Relaxed structures: Ca2Pt3ZnSi4

In Ca2Pt3ZnSi4, one Si atom in 12 (site 1 of 3) was replaced by Ga, Ge or Sb. All runs used one cell of 30 atoms, in which the atoms and the lattice relaxed.

Ca2Pt3ZnSi4 (C222), relaxed in r2SCAN:
{"group": "C222", "cell": {"a": 5.864, "b": 5.881, "c": 10.096}, "sites": [["Ca", "4k", 0.25, 0.25, 0.2501], ["Pt", "2a", 0, 0, 0], ["Pt", "4k", 0.25, 0.25, 0.624], ["Si", "2c", 0, 0.5, 0.5], ["Si", "2d", 0, 0, 0.5], ["Si", "4k", 0.25, 0.25, 0.8622], ["Zn", "2b", 0, 0.5, 0]]}

Ca2Pt3ZnSi4 (C222), relaxed in PBEsol:
{"group": "C222", "cell": {"a": 5.831, "b": 5.849, "c": 10.064}, "sites": [["Ca", "4k", 0.25, 0.25, 0.2499], ["Pt", "2a", 0, 0, 0], ["Pt", "4k", 0.25, 0.25, 0.6247], ["Si", "2c", 0, 0.5, 0.5], ["Si", "2d", 0, 0, 0.5], ["Si", "4k", 0.25, 0.25, 0.8622], ["Zn", "2b", 0, 0.5, 0]]}

Ca2Pt3ZnSi4 (C222), relaxed in r2SCAN+D3(BJ)-ATM:
{"group": "C222", "cell": {"a": 5.839, "b": 5.854, "c": 10.073}, "sites": [["Ca", "4k", 0.25, 0.25, 0.25], ["Pt", "2a", 0, 0, 0], ["Pt", "4k", 0.25, 0.25, 0.6245], ["Si", "2c", 0, 0.5, 0.5], ["Si", "2d", 0, 0, 0.5], ["Si", "4k", 0.25, 0.25, 0.8621], ["Zn", "2b", 0, 0.5, 0]]}

Ca2Pt3ZnSi4 (C222), relaxed in HSE06:
{"group": "C222", "cell": {"a": 5.869, "b": 5.887, "c": 10.095}, "sites": [["Ca", "4k", 0.25, 0.25, 0.2508], ["Pt", "2a", 0, 0, 0], ["Pt", "4k", 0.25, 0.25, 0.6228], ["Si", "2c", 0, 0.5, 0.5], ["Si", "2d", 0, 0, 0.5], ["Si", "4k", 0.25, 0.25, 0.861], ["Zn", "2b", 0, 0.5, 0]]}

Ca2Pt3ZnSi4 (C222), relaxed in HSEsol:
{"group": "C222", "cell": {"a": 5.818, "b": 5.837, "c": 10.041}, "sites": [["Ca", "4k", 0.25, 0.25, 0.2506], ["Pt", "2a", 0, 0, 0], ["Pt", "4k", 0.25, 0.25, 0.6236], ["Si", "2c", 0, 0.5, 0.5], ["Si", "2d", 0, 0, 0.5], ["Si", "4k", 0.25, 0.25, 0.8612], ["Zn", "2b", 0, 0.5, 0]]}

Ga substituting for Si (site 1 of 3) in Ca2Pt3ZnSi4 (C222), 1 in 12, relaxed in r2SCAN:
{"group": "C222", "cell": {"a": 5.882, "b": 17.694, "c": 10.099}, "sites": [["Ca", "4k", 0.25, 0.25, 0.7515], ["Ca", "8l", 0.2484, 0.4167, 0.2496], ["Ga", "2c", 0, 0.5, 0.5], ["Pt", "2a", 0, 0, 0], ["Pt", "4g", 0, 0.3336, 0], ["Pt", "4k", 0.25, 0.25, 0.3746], ["Pt", "8l", 0.2413, 0.0864, 0.6266], ["Si", "2d", 0, 0, 0.5], ["Si", "4h", 0, 0.1692, 0.5], ["Si", "4h", 0, 0.3337, 0.5], ["Si", "4k", 0.25, 0.25, 0.1369], ["Si", "8l", 0.2495, 0.0833, 0.863], ["Zn", "2b", 0, 0.5, 0], ["Zn", "4g", 0, 0.1665, 0]]}

Ga substituting for Si (site 1 of 3) in Ca2Pt3ZnSi4 (C222), 1 in 12, relaxed in PBEsol:
{"group": "C222", "cell": {"a": 5.849, "b": 17.591, "c": 10.072}, "sites": [["Ca", "4k", 0.25, 0.25, 0.7516], ["Ca", "8l", 0.2482, 0.4168, 0.2495], ["Ga", "2c", 0, 0.5, 0.5], ["Pt", "2a", 0, 0, 0], ["Pt", "4g", 0, 0.3335, 0], ["Pt", "4k", 0.25, 0.25, 0.3741], ["Pt", "8l", 0.2411, 0.0863, 0.6273], ["Si", "2d", 0, 0, 0.5], ["Si", "4h", 0, 0.169, 0.5], ["Si", "4h", 0, 0.3338, 0.5], ["Si", "4k", 0.25, 0.25, 0.1371], ["Si", "8l", 0.2495, 0.0833, 0.8632], ["Zn", "2b", 0, 0.5, 0], ["Zn", "4g", 0, 0.1667, 0]]}

Ga substituting for Si (site 1 of 3) in Ca2Pt3ZnSi4 (C222), 1 in 12, relaxed in HSE06:
{"group": "C222", "cell": {"a": 5.891, "b": 17.726, "c": 10.092}, "sites": [["Ca", "4k", 0.25, 0.25, 0.7512], ["Ca", "8l", 0.2485, 0.4166, 0.2501], ["Ga", "2c", 0, 0.5, 0.5], ["Pt", "2a", 0, 0, 0], ["Pt", "4g", 0, 0.3337, 0], ["Pt", "4k", 0.25, 0.25, 0.3753], ["Pt", "8l", 0.2408, 0.0867, 0.6252], ["Si", "2d", 0, 0, 0.5], ["Si", "4h", 0, 0.1696, 0.5], ["Si", "4h", 0, 0.3334, 0.5], ["Si", "4k", 0.25, 0.25, 0.1377], ["Si", "8l", 0.2496, 0.0832, 0.8617], ["Zn", "2b", 0, 0.5, 0], ["Zn", "4g", 0, 0.1663, 0]]}

Ge substituting for Si (site 1 of 3) in Ca2Pt3ZnSi4 (C222), 1 in 12, relaxed in r2SCAN:
{"group": "C222", "cell": {"a": 5.882, "b": 17.709, "c": 10.096}, "sites": [["Ca", "4k", 0.25, 0.25, 0.7523], ["Ca", "8l", 0.2485, 0.4168, 0.2503], ["Ge", "2c", 0, 0.5, 0.5], ["Pt", "2a", 0, 0, 0], ["Pt", "4g", 0, 0.3339, 0], ["Pt", "4k", 0.25, 0.25, 0.3736], ["Pt", "8l", 0.2432, 0.0863, 0.6247], ["Si", "2d", 0, 0, 0.5], ["Si", "4h", 0, 0.169, 0.5], ["Si", "4h", 0, 0.3318, 0.5], ["Si", "4k", 0.25, 0.25, 0.1359], ["Si", "8l", 0.2489, 0.0832, 0.8625], ["Zn", "2b", 0, 0.5, 0], ["Zn", "4g", 0, 0.1661, 0]]}

Ge substituting for Si (site 1 of 3) in Ca2Pt3ZnSi4 (C222), 1 in 12, relaxed in PBEsol:
{"group": "C222", "cell": {"a": 5.848, "b": 17.611, "c": 10.067}, "sites": [["Ca", "4k", 0.25, 0.25, 0.7523], ["Ca", "8l", 0.2485, 0.4168, 0.2499], ["Ge", "2c", 0, 0.5, 0.5], ["Pt", "2a", 0, 0, 0], ["Pt", "4g", 0, 0.3338, 0], ["Pt", "4k", 0.25, 0.25, 0.3732], ["Pt", "8l", 0.2432, 0.0862, 0.6256], ["Si", "2d", 0, 0, 0.5], ["Si", "4h", 0, 0.1689, 0.5], ["Si", "4h", 0, 0.3321, 0.5], ["Si", "4k", 0.25, 0.25, 0.136], ["Si", "8l", 0.2491, 0.0832, 0.8626], ["Zn", "2b", 0, 0.5, 0], ["Zn", "4g", 0, 0.1662, 0]]}

Ge substituting for Si (site 1 of 3) in Ca2Pt3ZnSi4 (C222), 1 in 12, relaxed in HSE06:
{"group": "C222", "cell": {"a": 5.887, "b": 17.726, "c": 10.096}, "sites": [["Ca", "4k", 0.25, 0.25, 0.7517], ["Ca", "8l", 0.2486, 0.4168, 0.2508], ["Ge", "2c", 0, 0.5, 0.5], ["Pt", "2a", 0, 0, 0], ["Pt", "4g", 0, 0.334, 0], ["Pt", "4k", 0.25, 0.25, 0.3746], ["Pt", "8l", 0.2431, 0.0863, 0.6234], ["Si", "2d", 0, 0, 0.5], ["Si", "4h", 0, 0.1692, 0.5], ["Si", "4h", 0, 0.3318, 0.5], ["Si", "4k", 0.25, 0.25, 0.137], ["Si", "8l", 0.2488, 0.0832, 0.8612], ["Zn", "2b", 0, 0.5, 0], ["Zn", "4g", 0, 0.1661, 0]]}

Sb substituting for Si (site 1 of 3) in Ca2Pt3ZnSi4 (C222), 1 in 12, relaxed in r2SCAN:
{"group": "C222", "cell": {"a": 5.909, "b": 17.814, "c": 10.162}, "sites": [["Ca", "4k", 0.25, 0.25, 0.7559], ["Ca", "8l", 0.2495, 0.416, 0.246], ["Pt", "2a", 0, 0, 0], ["Pt", "4g", 0, 0.334, 0], ["Pt", "4k", 0.25, 0.25, 0.3706], ["Pt", "8l", 0.2337, 0.0905, 0.6273], ["Sb", "2c", 0, 0.5, 0.5], ["Si", "2d", 0, 0, 0.5], ["Si", "4h", 0, 0.172, 0.5], ["Si", "4h", 0, 0.329, 0.5], ["Si", "4k", 0.25, 0.25, 0.1344], ["Si", "8l", 0.248, 0.0834, 0.8641], ["Zn", "2b", 0, 0.5, 0], ["Zn", "4g", 0, 0.1665, 0]]}

Sb substituting for Si (site 1 of 3) in Ca2Pt3ZnSi4 (C222), 1 in 12, relaxed in PBEsol:
{"group": "C222", "cell": {"a": 5.871, "b": 17.713, "c": 10.138}, "sites": [["Ca", "4k", 0.25, 0.25, 0.7558], ["Ca", "8l", 0.2491, 0.4161, 0.2454], ["Pt", "2a", 0, 0, 0], ["Pt", "4g", 0, 0.3338, 0], ["Pt", "4k", 0.25, 0.25, 0.3705], ["Pt", "8l", 0.2335, 0.0903, 0.6286], ["Sb", "2c", 0, 0.5, 0.5], ["Si", "2d", 0, 0, 0.5], ["Si", "4h", 0, 0.1717, 0.5], ["Si", "4h", 0, 0.3295, 0.5], ["Si", "4k", 0.25, 0.25, 0.1347], ["Si", "8l", 0.2483, 0.0834, 0.8643], ["Zn", "2b", 0, 0.5, 0], ["Zn", "4g", 0, 0.1668, 0]]}

Sb substituting for Si (site 1 of 3) in Ca2Pt3ZnSi4 (C222), 1 in 12, relaxed in r2SCAN+D3(BJ)-ATM:
{"group": "C222", "cell": {"a": 5.882, "b": 17.738, "c": 10.137}, "sites": [["Ca", "4k", 0.25, 0.25, 0.756], ["Ca", "8l", 0.2492, 0.416, 0.2461], ["Pt", "2a", 0, 0, 0], ["Pt", "4g", 0, 0.334, 0], ["Pt", "4k", 0.25, 0.25, 0.37], ["Pt", "8l", 0.2338, 0.0904, 0.6278], ["Sb", "2c", 0, 0.5, 0.5], ["Si", "2d", 0, 0, 0.5], ["Si", "4h", 0, 0.1721, 0.5], ["Si", "4h", 0, 0.329, 0.5], ["Si", "4k", 0.25, 0.25, 0.1343], ["Si", "8l", 0.248, 0.0834, 0.864], ["Zn", "2b", 0, 0.5, 0], ["Zn", "4g", 0, 0.1665, 0]]}

Sb substituting for Si (site 1 of 3) in Ca2Pt3ZnSi4 (C222), 1 in 12, relaxed in HSE06:
{"group": "C222", "cell": {"a": 5.911, "b": 17.836, "c": 10.16}, "sites": [["Ca", "4k", 0.25, 0.25, 0.7554], ["Ca", "8l", 0.2494, 0.4161, 0.2468], ["Pt", "2a", 0, 0, 0], ["Pt", "4g", 0, 0.3342, 0], ["Pt", "4k", 0.25, 0.25, 0.3712], ["Pt", "8l", 0.234, 0.0904, 0.6255], ["Sb", "2c", 0, 0.5, 0.5], ["Si", "2d", 0, 0, 0.5], ["Si", "4h", 0, 0.1723, 0.5], ["Si", "4h", 0, 0.3289, 0.5], ["Si", "4k", 0.25, 0.25, 0.1352], ["Si", "8l", 0.2477, 0.0833, 0.8626], ["Zn", "2b", 0, 0.5, 0], ["Zn", "4g", 0, 0.1663, 0]]}

Sb substituting for Si (site 1 of 3) in Ca2Pt3ZnSi4 (C222), 1 in 12, relaxed in HSEsol:
{"group": "C222", "cell": {"a": 5.857, "b": 17.684, "c": 10.106}, "sites": [["Ca", "4k", 0.25, 0.25, 0.7554], ["Ca", "8l", 0.2493, 0.4161, 0.2467], ["Pt", "2a", 0, 0, 0], ["Pt", "4g", 0, 0.3341, 0], ["Pt", "4k", 0.25, 0.25, 0.3707], ["Pt", "8l", 0.2344, 0.0902, 0.6264], ["Sb", "2c", 0, 0.5, 0.5], ["Si", "2d", 0, 0, 0.5], ["Si", "4h", 0, 0.1721, 0.5], ["Si", "4h", 0, 0.3291, 0.5], ["Si", "4k", 0.25, 0.25, 0.1351], ["Si", "8l", 0.2478, 0.0833, 0.8629], ["Zn", "2b", 0, 0.5, 0], ["Zn", "4g", 0, 0.1664, 0]]}
